Crystal record: Mg2CoO3 (P-3m1)

Mg2CoO3 was built from Mg2NiO3 (P-3m1) by replacing Ni by Co.

Method
Structure relaxed by HSE06 in our DFT code. Also run on that structure: PBEsol+SOC (VASP) and RPA@r2SCAN (VASP). Relaxed separately: r2SCAN (our DFT code).

Computing times, on virtual CPUs of a shared AMD EPYC server
Method | k-points | One run
HSE06 (our DFT code) | 8×8×3 | 37 s on 2 CPUs
r2SCAN (our DFT code) | 15×15×5 | 50 s on 1 CPU
PBEsol+SOC (VASP) | 15×15×5 | not given
OFR2 (VASP) | 15×15×5 | not given
r2SCAN (our DFT code, second run) | 15×15×5 | 32 s on 1 CPU
HSEsol (our DFT code) | 5×5×2 | 24 s on 1 CPU
RPA@r2SCAN (VASP) | n/a | not given
PBEsol+DMFT (w2dynamics) | 22×22×8 | not given
One run is the wall time to compute the 6-atom cell from scratch, at fixed geometry with those k-points, plus any analysis of its bands, orbitals and charges, which differs between methods. Semilocal runs correct the energies, forces and stresses of HSE06 (our DFT code) and HSEsol (our DFT code) for a coarse k-mesh, and a single run's time leaves them out. The RPA's time for a cell covers about twenty starts of its program, on the primitive cell and several k-meshes, which count as one run. DMFT's k-points and times are for primitive cells, which can have fewer atoms, and one run covers its bands and all the iterations of its loop.

The RPA's numerical error is about 5 meV per atom in a crystal with a clear gap and 15 in one without (40 in a magnetic metal), or at times three times that, so it doesn't resolve smaller differences. Its formation energies count from magnetic elements whose own energies can be 0.1 to 0.2 eV per atom off. The density of states is a broadened average over interpolated bands, and can be 20% or more from the value at the Fermi level itself. The spins were started parallel, and another order may lie lower.

Properties
Property | HSE06 | r2SCAN | PBEsol+SOC | RPA@r2SCAN
Band gap (eV) | 3.91 | 0.90 | 0.00 | n/a
Formation energy (eV/atom) | −2.376 | −2.340 | n/a | −2.408
Spin moment per atom (μB) | 0.50 | 0.50 | 0.50 | n/a
Volume per atom (Å³) | 9.38 | 9.36 | n/a | n/a
Density of states at E_F (states/eV per atom) | n/a | n/a | 0.50 | n/a
Highest phonon at Γ (cm⁻¹) | 644 | 639 | n/a | n/a

Dynamical mean-field theory (PBEsol+DMFT in w2dynamics; U = 8.1 eV and J = 0.88 eV on Co d; a static U of 8 eV on O p) describes the paramagnet at 600 K. Such results depend on U and J, and a gap is typically 0.6 eV off. The paramagnet is an insulator, whose states are 91% Co d just below the gap and 94% just above. It has a gap of about 4.7 eV and unscreened d moments of up to 2.9 μB.

Stability
At 0 K, HSE06 finds no imaginary vibration at the zone centre.

Structure
The crystal is trigonal (P-3m1). Its primitive cell in POSCAR format:
Mg2CoO3
1.0
2.9851 0 0
-1.4925 2.5851 0
0 0 7.2949
O Mg Co
3 2 1
Direct
0 0 0.5
0.3333 0.6667 0.8284
0.6667 0.3333 0.1716
0.3333 0.6667 0.3338
0.6667 0.3333 0.6662
0 0 0